Relaxed structures: ZnMnTe2

Biaxial strain was applied to ZnMnTe2 in the (010) plane. Positive strain is tensile. Indices refer to the conventional cell of the ordered crystal (Pmmm). On the cubic axes of the simpler crystal in which Mn and Zn aren't told apart, (010) is of the type {110}. The atoms and the rest of the lattice relaxed, so that the only stress is the imposed one.

ZnMnTe2 (Pmmm), +0.75% biaxial strain in the (010) plane, spin-polarized, relaxed in PBEsol (GPAW):
{"group": "Pmmm", "cell": {"a": 3.96, "b": 3.996, "c": 5.715}, "sites": [["Mn", "1h", 0.5, 0.5, 0.5], ["Te", "1c", 0, 0, 0.5], ["Te", "1f", 0.5, 0.5, 0], ["Zn", "1a", 0, 0, 0]]}

ZnMnTe2 (Pmmm), +0.75% biaxial strain in the (010) plane, spin-polarized, relaxed in LDA (VASP):
{"group": "Pmmm", "cell": {"a": 3.914, "b": 3.944, "c": 5.659}, "sites": [["Mn", "1h", 0.5, 0.5, 0.5], ["Te", "1c", 0, 0, 0.5], ["Te", "1f", 0.5, 0.5, 0], ["Zn", "1a", 0, 0, 0]]}

ZnMnTe2 (Pmmm), +0.75% biaxial strain in the (010) plane, spin-polarized, relaxed in optB88-vdW (SIESTA):
{"group": "Pmmm", "cell": {"a": 4.053, "b": 4.083, "c": 5.826}, "sites": [["Mn", "1h", 0.5, 0.5, 0.5], ["Te", "1c", 0, 0, 0.5], ["Te", "1f", 0.5, 0.5, 0], ["Zn", "1a", 0, 0, 0]]}

ZnMnTe2 (Pmmm), +1.5% biaxial strain in the (010) plane, spin-polarized, relaxed in PBEsol (GPAW):
{"group": "Pmmm", "cell": {"a": 3.937, "b": 4.025, "c": 5.758}, "sites": [["Mn", "1h", 0.5, 0.5, 0.5], ["Te", "1c", 0, 0, 0.5], ["Te", "1f", 0.5, 0.5, 0], ["Zn", "1a", 0, 0, 0]]}

ZnMnTe2 (Pmmm), +1.5% biaxial strain in the (010) plane, spin-polarized, relaxed in LDA (VASP):
{"group": "Pmmm", "cell": {"a": 3.891, "b": 3.973, "c": 5.701}, "sites": [["Mn", "1h", 0.5, 0.5, 0.5], ["Te", "1c", 0, 0, 0.5], ["Te", "1f", 0.5, 0.5, 0], ["Zn", "1a", 0, 0, 0]]}

ZnMnTe2 (Pmmm), +1.5% biaxial strain in the (010) plane, spin-polarized, relaxed in optB88-vdW (SIESTA):
{"group": "Pmmm", "cell": {"a": 4.031, "b": 4.113, "c": 5.869}, "sites": [["Mn", "1h", 0.5, 0.5, 0.5], ["Te", "1c", 0, 0, 0.5], ["Te", "1f", 0.5, 0.5, 0], ["Zn", "1a", 0, 0, 0]]}

ZnMnTe2 (Pmmm), +2.25% biaxial strain in the (010) plane, spin-polarized, relaxed in PBEsol (GPAW):
{"group": "Pmmm", "cell": {"a": 3.914, "b": 4.055, "c": 5.801}, "sites": [["Mn", "1h", 0.5, 0.5, 0.5], ["Te", "1c", 0, 0, 0.5], ["Te", "1f", 0.5, 0.5, 0], ["Zn", "1a", 0, 0, 0]]}

ZnMnTe2 (Pmmm), +2.25% biaxial strain in the (010) plane, spin-polarized, relaxed in LDA (VASP):
{"group": "Pmmm", "cell": {"a": 3.869, "b": 4.003, "c": 5.743}, "sites": [["Mn", "1h", 0.5, 0.5, 0.5], ["Te", "1c", 0, 0, 0.5], ["Te", "1f", 0.5, 0.5, 0], ["Zn", "1a", 0, 0, 0]]}

ZnMnTe2 (Pmmm), +2.25% biaxial strain in the (010) plane, spin-polarized, relaxed in optB88-vdW (SIESTA):
{"group": "Pmmm", "cell": {"a": 4.008, "b": 4.143, "c": 5.913}, "sites": [["Mn", "1h", 0.5, 0.5, 0.5], ["Te", "1c", 0, 0, 0.5], ["Te", "1f", 0.5, 0.5, 0], ["Zn", "1a", 0, 0, 0]]}

ZnMnTe2 (Pmmm), +2.25% biaxial strain in the (010) plane, other dimensions held, spin-polarized, relaxed in PBEsol (GPAW):
{"group": "Pmmm", "cell": {"a": 3.985, "b": 4.055, "c": 5.801}, "sites": [["Mn", "1h", 0.5, 0.5, 0.5], ["Te", "1c", 0, 0, 0.5], ["Te", "1f", 0.5, 0.5, 0], ["Zn", "1a", 0, 0, 0]]}

ZnMnTe2 (Pmmm), +2.25% biaxial strain in the (010) plane, other dimensions held, spin-polarized, relaxed in LDA (VASP):
{"group": "Pmmm", "cell": {"a": 3.938, "b": 4.003, "c": 5.743}, "sites": [["Mn", "1h", 0.5, 0.5, 0.5], ["Te", "1c", 0, 0, 0.5], ["Te", "1f", 0.5, 0.5, 0], ["Zn", "1a", 0, 0, 0]]}

ZnMnTe2 (Pmmm), +2.25% biaxial strain in the (010) plane, other dimensions held, spin-polarized, relaxed in optB88-vdW (SIESTA):
{"group": "Pmmm", "cell": {"a": 4.077, "b": 4.143, "c": 5.913}, "sites": [["Mn", "1h", 0.5, 0.5, 0.5], ["Te", "1c", 0, 0, 0.5], ["Te", "1f", 0.5, 0.5, 0], ["Zn", "1a", 0, 0, 0]]}
